Computed properties of RbLi2AcBiSb (C2/m)

RbLi2AcBiSb was modelled from RbLi2AcBi2 (P-3m1) by replacing 50% of the Bi by Sb in an ordered pattern.

Method
We optimised the atoms and lattice with plane-wave HSE06 in our DFT code, keeping the symmetry. For comparison we relaxed it with r2SCAN (our DFT code) and the machine-learned potential SevenNet-l3i5.

Computing times, on virtual CPUs of a shared Intel Xeon server
Method | k-points | One run
HSE06 (our DFT code) | 3×3×3 | 3.6 min on 4 CPUs
r2SCAN (our DFT code) | 5×5×5 | 4.4 min on 6 CPUs
mBEEF (VASP) | 5×5×5 | not given
r2SCAN+D3(BJ) (our DFT code) | 5×5×5 | 2 min on 4 CPUs
DD-r2SCANH (our DFT code) | 3×3×3 | 2 min on 4 CPUs
SevenNet-l3i5 | n/a | 15 s on 1 CPU
One run is the wall time to compute the 12-atom cell from scratch, at fixed geometry with those k-points, plus any analysis of its bands, orbitals and charges, which differs between methods. One run of DD-r2SCANH (our DFT code) leaves out the run for its permittivity. Semilocal runs correct the energies, forces and stresses of HSE06 (our DFT code) for a coarse k-mesh, and a single run's time leaves them out.

Spin-orbit coupling is left out of the properties listed below, though the crystal holds Ac, Bi and Sb. The HSE06 k-mesh is coarse, which can put its gap about 0.05 eV off.

Properties
Band gap (eV): HSE06 gives 1.17, r2SCAN gives 1.03
Formation energy (eV/atom): HSE06 gives −0.883, r2SCAN gives −0.918, SevenNet-l3i5 gives −0.656
Volume per atom (Å³): HSE06 gives 32.82, r2SCAN gives 33.02, SevenNet-l3i5 gives 34.09
Bulk modulus (GPa): HSE06 gives 24, r2SCAN gives 24, SevenNet-l3i5 gives 17

In HSE06 the gap is nearly direct in this ordered cell. PBEsol in our DFT code disagrees on the band gap, giving 0.71 eV. The hybrid DD-r2SCANH in our DFT code disagrees on the band gap, giving 1.47 eV.

Stability
At 0 K, PBEsol in our DFT code finds no imaginary vibration at the zone centre, though SevenNet-l3i5 finds a vibration that is very soft or unstable.

Structure
The crystal is monoclinic (C2/m). Its primitive cell in extended XYZ format, in Å:
12
Lattice="-2.4349 4.2174 0 -7.3003 -4.2148 -0.0005 4.8681 -0.001 9.5944" pbc="T T T"
Li -7.335 -1.423 2.513
Li -2.4 -1.386 2.552
Li 2.401 1.386 7.042
Li -2.4 1.426 7.081
Rb 2.401 4.198 9.594
Rb -4.836 0.02 0
Sb 0.002 2.813 6.782
Sb -2.437 1.405 2.812
Bi -2.435 -1.406 6.852
Bi -4.865 -2.809 2.742
Ac 0 0 4.797
Ac -4.867 0.001 4.797